Relaxed structures: In2AlN3

In In2AlN3, every N atom was replaced by P or As. Each began in the structure of In2AlN3, and the atoms and the lattice relaxed within its symmetry.

In2AlP3 (P-3m1), relaxed in PBEsol (VASP):
{"group": "P-3m1", "cell": {"a": 3.774, "c": 18.348}, "sites": [["Al", "2d", "1/3", "2/3", 0.9237], ["In", "2c", 0, 0, 0.2382], ["In", "2d", "1/3", "2/3", 0.4126], ["P", "1a", 0, 0, 0], ["P", "1b", 0, 0, 0.5], ["P", "2d", "1/3", "2/3", 0.1466], ["P", "2d", "1/3", "2/3", 0.6751]]}

In2AlAs3 (P-3m1), unstable to distortion according to a learned potential, relaxed in PBEsol (VASP):
{"group": "P-3m1", "cell": {"a": 3.923, "c": 19.023}, "sites": [["Al", "2d", "1/3", "2/3", 0.9233], ["As", "1a", 0, 0, 0], ["As", "1b", 0, 0, 0.5], ["As", "2d", "1/3", "2/3", 0.1469], ["As", "2d", "1/3", "2/3", 0.675], ["In", "2c", 0, 0, 0.2386], ["In", "2d", "1/3", "2/3", 0.4128]]}
